Relaxed structures: HfZr3O8

One point defect at a time was put into HfZr3O8: O vacancy (site 2 of 6); O vacancy (site 5 of 6); F interstitial. The perfect cell has 24 atoms. Its lattice was held, and the atoms relaxed.

A neutral O vacancy (site 2 of 6) in HfZr3O8 (Pmm2), 24-atom cell, relaxed in PBEsol (Quantum ESPRESSO):
23
Lattice="-3.5801 0 -5.1693 3.5801 0 -5.1693 0 -7.1588 0" pbc="T T T"
Zr 0 -5.364 -10.311
Zr 0 -1.795 -10.311
O 0 -3.579 -8.793
O 0 0 -8.736
Hf -1.777 -3.579 -7.751
Hf 1.777 -3.579 -7.751
O -1.711 -5.39 -6.713
O 1.711 -5.39 -6.713
O -1.711 -1.769 -6.713
O 1.711 -1.769 -6.713
O 0 -3.579 -6.203
Zr 0 -5.406 -5.203
Zr 0 -1.753 -5.203
O -1.799 -5.349 -4.125
O 1.799 -5.349 -4.125
O -1.799 -1.809 -4.125
O 1.799 -1.809 -4.125
O 0 0 -3.721
O 0 -3.579 -3.561
Zr -1.771 0 -2.598
Zr 1.771 0 -2.598
O 0 0 -1.057
O 0 -3.579 -1.035

A neutral O vacancy (site 5 of 6) in HfZr3O8 (Pmm2), 24-atom cell, relaxed in PBEsol (Quantum ESPRESSO):
23
Lattice="-3.5801 0 -5.1693 3.5801 0 -5.1693 0 -7.1588 0" pbc="T T T"
O 0 0 -8.803
Hf -1.729 -3.579 -7.794
Hf 1.729 -3.579 -7.794
Zr -1.783 0 -7.726
Zr 1.783 0 -7.726
O -1.773 -5.366 -6.718
O 1.773 -5.366 -6.718
O -1.773 -1.792 -6.718
O 1.773 -1.792 -6.718
O 0 -3.579 -6.285
O 0 0 -6.19
Zr 0 -5.345 -5.161
Zr 0 -1.814 -5.161
O -1.81 -5.273 -4.12
O 1.81 -5.273 -4.12
O -1.81 -1.886 -4.12
O 1.81 -1.886 -4.12
O 0 -3.579 -3.601
O 0 0 -3.642
O 0 0 -1.067
O 0 -3.579 -0.955
Zr 0 -5.366 -0.009
Zr 0 -1.793 -0.009

A neutral F interstitial in HfZr3O8 (Pmm2), 24-atom cell, spin-polarized, relaxed in PBEsol (Quantum ESPRESSO):
25
Lattice="-3.5801 0 -5.1693 3.5801 0 -5.1693 0 -7.1588 0" pbc="T T T"
O -0.039 -3.579 -8.751
O -0.054 0 -8.809
Hf 1.79 -3.579 -7.739
Zr -1.79 0 -7.715
O -1.79 -5.352 -6.729
O 1.79 -5.361 -6.719
O -1.79 -1.806 -6.729
O 1.79 -1.798 -6.719
O 0.193 0 -6.301
O -0.003 -3.579 -6.171
Zr -3.558 -5.408 -5.17
Zr -0.022 -5.408 -5.17
Zr -3.558 -1.751 -5.17
Zr -0.022 -1.751 -5.17
F -1.79 0 -5.142
O 1.79 -5.363 -4.149
O -1.79 -5.15 -4.066
O -1.79 -2.009 -4.066
O 1.79 -1.795 -4.149
O 0.039 -3.579 -3.582
O 0.054 0 -3.639
Hf 1.79 -3.579 -2.592
Zr -1.79 0 -2.632
O -0.193 0 -1.132
O 0.003 -3.579 -1.002
